Relaxed structures: AmOCl

A uniaxial stress strained AmOCl along [110]. Positive strain is tensile. The atoms and the rest of the lattice relaxed, so that the only stress is the imposed one.

AmOCl (P4/nmm), spin-polarized, relaxed in HSE06:
{"group": "P4/nmm", "origin": 2, "cell": {"a": 3.98, "c": 6.955}, "sites": [["Am", "2c", 0.25, 0.25, 0.1736], ["Cl", "2c", 0.25, 0.25, 0.6309], ["O", "2a", 0.25, 0.75, 0]]}

AmOCl (P4/nmm), +0.75% uniaxial strain along [110], spin-polarized, relaxed in PBEsol:
{"group": "Cmme", "cell": {"a": 5.58, "b": 5.622, "c": 6.649}, "sites": [["Am", "4g", 0, 0.25, 0.8246], ["Cl", "4g", 0, 0.25, 0.3705], ["O", "4a", 0.25, 0, 0]]}

AmOCl (P4/nmm), +0.75% uniaxial strain along [110], spin-polarized, relaxed in HSE06:
{"group": "Cmme", "cell": {"a": 5.626, "b": 5.673, "c": 6.917}, "sites": [["Am", "4g", 0, 0.25, 0.8264], ["Cl", "4g", 0, 0.25, 0.3697], ["O", "4a", 0.25, 0, 0]]}

AmOCl (P4/nmm), +1.5% uniaxial strain along [110], spin-polarized, relaxed in PBEsol:
{"group": "Cmme", "cell": {"a": 5.579, "b": 5.664, "c": 6.62}, "sites": [["Am", "4g", 0, 0.25, 0.8251], ["Cl", "4g", 0, 0.25, 0.3708], ["O", "4a", 0.25, 0, 0]]}

AmOCl (P4/nmm), +1.5% uniaxial strain along [110], spin-polarized, relaxed in HSE06:
{"group": "Cmme", "cell": {"a": 5.625, "b": 5.715, "c": 6.883}, "sites": [["Am", "4g", 0, 0.25, 0.8265], ["Cl", "4g", 0, 0.25, 0.3702], ["O", "4a", 0.25, 0, 0]]}

AmOCl (P4/nmm), +2.25% uniaxial strain along [110], spin-polarized, relaxed in PBEsol:
{"group": "Cmme", "cell": {"a": 5.578, "b": 5.706, "c": 6.589}, "sites": [["Am", "4g", 0, 0.25, 0.8256], ["Cl", "4g", 0, 0.25, 0.371], ["O", "4a", 0.25, 0, 0]]}

AmOCl (P4/nmm), +2.25% uniaxial strain along [110], spin-polarized, relaxed in HSE06:
{"group": "Cmme", "cell": {"a": 5.623, "b": 5.757, "c": 6.851}, "sites": [["Am", "4g", 0, 0.25, 0.8266], ["Cl", "4g", 0, 0.25, 0.3707], ["O", "4a", 0.25, 0, 0]]}

AmOCl (P4/nmm), +2.25% uniaxial strain along [110], other dimensions held, spin-polarized, relaxed in PBEsol:
{"group": "Cmme", "cell": {"a": 5.58, "b": 5.706, "c": 6.682}, "sites": [["Am", "4g", 0, 0.25, 0.8267], ["Cl", "4g", 0, 0.25, 0.3702], ["O", "4a", 0.25, 0, 0]]}

AmOCl (P4/nmm), +2.25% uniaxial strain along [110], other dimensions held, spin-polarized, relaxed in HSE06:
{"group": "Cmme", "cell": {"a": 5.63, "b": 5.757, "c": 6.949}, "sites": [["Am", "4g", 0, 0.25, 0.8284], ["Cl", "4g", 0, 0.25, 0.3687], ["O", "4a", 0.25, 0, 0]]}
